Relaxed structures: Pd2Au

In Pd2Au, every Pd atom was replaced by Ni, Ag or Pt. Each began in the structure of Pd2Au, and the atoms and the lattice relaxed within its symmetry.

Pd2Au (I4/mmm), relaxed in r2SCAN (our DFT code):
{"group": "I4/mmm", "cell": {"a": 2.815, "c": 11.927}, "sites": [["Au", "2a", 0, 0, 0], ["Pd", "4e", 0, 0, 0.3303]]}

Pd2Au (I4/mmm), relaxed in PBEsol (our DFT code):
{"group": "I4/mmm", "cell": {"a": 2.791, "c": 11.811}, "sites": [["Au", "2a", 0, 0, 0], ["Pd", "4e", 0, 0, 0.3303]]}

Pd2Au (I4/mmm), relaxed in AM05 (VASP):
{"group": "I4/mmm", "cell": {"a": 2.787, "c": 11.792}, "sites": [["Au", "2a", 0, 0, 0], ["Pd", "4e", 0, 0, 0.3303]]}

Pd2Au (I4/mmm), relaxed in OFR2 (VASP):
{"group": "I4/mmm", "cell": {"a": 2.797, "c": 11.837}, "sites": [["Au", "2a", 0, 0, 0], ["Pd", "4e", 0, 0, 0.3302]]}

Pd2Au (I4/mmm), relaxed in HSE12 (our DFT code):
{"group": "I4/mmm", "cell": {"a": 2.78, "c": 12.272}, "sites": [["Au", "2a", 0, 0, 0], ["Pd", "4e", 0, 0, 0.3313]]}

Pd2Au (I4/mmm), relaxed in LDA (SIESTA):
{"group": "I4/mmm", "cell": {"a": 2.776, "c": 11.59}, "sites": [["Au", "2a", 0, 0, 0], ["Pd", "4e", 0, 0, 0.3296]]}

Ni2Au (I4/mmm), spin-polarized, relaxed in r2SCAN (our DFT code):
{"group": "I4/mmm", "cell": {"a": 2.748, "c": 10.271}, "sites": [["Au", "2a", 0, 0, 0], ["Ni", "4e", 0, 0, 0.3178]]}

Ni2Au (I4/mmm), spin-polarized, relaxed in AM05 (VASP):
{"group": "I4/mmm", "cell": {"a": 2.719, "c": 10.21}, "sites": [["Au", "2a", 0, 0, 0], ["Ni", "4e", 0, 0, 0.3197]]}

Ni2Au (I4/mmm), spin-polarized, relaxed in OFR2 (VASP):
{"group": "I4/mmm", "cell": {"a": 2.739, "c": 10.149}, "sites": [["Au", "2a", 0, 0, 0], ["Ni", "4e", 0, 0, 0.3183]]}

Ni2Au (I4/mmm), spin-polarized, relaxed in HSE12 (our DFT code) (doubtful):
{"group": "I4/mmm", "cell": {"a": 2.692, "c": 11.325}, "sites": [["Au", "2a", 0, 0, 0], ["Ni", "4e", 0, 0, 0.3242]]}

Ni2Au (I4/mmm), spin-polarized, relaxed in HSE06 (our DFT code) (doubtful: it relaxed to a cell whose proportions differ from the given one's by over 8%):
{"group": "I4/mmm", "cell": {"a": 2.712, "c": 10.951}, "sites": [["Au", "2a", 0, 0, 0], ["Ni", "4e", 0, 0, 0.3222]]}

Ni2Au (I4/mmm), spin-polarized, relaxed in LDA (SIESTA):
{"group": "I4/mmm", "cell": {"a": 2.723, "c": 10.0}, "sites": [["Au", "2a", 0, 0, 0], ["Ni", "4e", 0, 0, 0.3182]]}

Ag2Au (I4/mmm), relaxed in r2SCAN (our DFT code):
{"group": "I4/mmm", "cell": {"a": 2.9, "c": 12.37}, "sites": [["Ag", "4e", 0, 0, 0.3328], ["Au", "2a", 0, 0, 0]]}

Ag2Au (I4/mmm), relaxed in PBEsol (our DFT code):
{"group": "I4/mmm", "cell": {"a": 2.867, "c": 12.214}, "sites": [["Ag", "4e", 0, 0, 0.3328], ["Au", "2a", 0, 0, 0]]}

Ag2Au (I4/mmm), relaxed in AM05 (VASP):
{"group": "I4/mmm", "cell": {"a": 2.865, "c": 12.207}, "sites": [["Ag", "4e", 0, 0, 0.333], ["Au", "2a", 0, 0, 0]]}

Ag2Au (I4/mmm), relaxed in OFR2 (VASP):
{"group": "I4/mmm", "cell": {"a": 2.876, "c": 12.237}, "sites": [["Ag", "4e", 0, 0, 0.3327], ["Au", "2a", 0, 0, 0]]}

Ag2Au (I4/mmm), relaxed in LDA (SIESTA):
{"group": "I4/mmm", "cell": {"a": 2.846, "c": 12.132}, "sites": [["Ag", "4e", 0, 0, 0.3324], ["Au", "2a", 0, 0, 0]]}

Pt2Au (I4/mmm), relaxed in PBEsol (our DFT code):
{"group": "I4/mmm", "cell": {"a": 2.792, "c": 12.049}, "sites": [["Au", "2a", 0, 0, 0], ["Pt", "4e", 0, 0, 0.33]]}

Pt2Au (I4/mmm), relaxed in AM05 (VASP):
{"group": "I4/mmm", "cell": {"a": 2.785, "c": 12.017}, "sites": [["Au", "2a", 0, 0, 0], ["Pt", "4e", 0, 0, 0.3299]]}

Pt2Au (I4/mmm), relaxed in OFR2 (VASP):
{"group": "I4/mmm", "cell": {"a": 2.796, "c": 12.096}, "sites": [["Au", "2a", 0, 0, 0], ["Pt", "4e", 0, 0, 0.3299]]}

Pt2Au (I4/mmm), relaxed in LDA (SIESTA):
{"group": "I4/mmm", "cell": {"a": 2.772, "c": 11.971}, "sites": [["Au", "2a", 0, 0, 0], ["Pt", "4e", 0, 0, 0.3294]]}

Ag2Au (I4/mmm), held on the lattice of Pd2Au, relaxed in r2SCAN (our DFT code):
{"group": "I4/mmm", "cell": {"a": 2.815, "c": 11.927}, "sites": [["Ag", "4e", 0, 0, 0.3321], ["Au", "2a", 0, 0, 0]]}

Ag2Au (I4/mmm), held on the lattice of Pd2Au, relaxed in PBEsol (our DFT code):
{"group": "I4/mmm", "cell": {"a": 2.791, "c": 11.811}, "sites": [["Ag", "4e", 0, 0, 0.3322], ["Au", "2a", 0, 0, 0]]}

Ag2Au (I4/mmm), held on the lattice of Pd2Au, relaxed in AM05 (VASP):
{"group": "I4/mmm", "cell": {"a": 2.787, "c": 11.792}, "sites": [["Ag", "4e", 0, 0, 0.3323], ["Au", "2a", 0, 0, 0]]}

Ag2Au (I4/mmm), held on the lattice of Pd2Au, relaxed in OFR2 (VASP):
{"group": "I4/mmm", "cell": {"a": 2.797, "c": 11.836}, "sites": [["Ag", "4e", 0, 0, 0.3321], ["Au", "2a", 0, 0, 0]]}

Ag2Au (I4/mmm), held on the lattice of Pd2Au, relaxed in HSE06 (our DFT code):
{"group": "I4/mmm", "cell": {"a": 2.786, "c": 12.22}, "sites": [["Ag", "4e", 0, 0, 0.3325], ["Au", "2a", 0, 0, 0]]}

Ag2Au (I4/mmm), held on the lattice of Pd2Au, relaxed in LDA (SIESTA):
{"group": "I4/mmm", "cell": {"a": 2.776, "c": 11.59}, "sites": [["Ag", "4e", 0, 0, 0.3319], ["Au", "2a", 0, 0, 0]]}
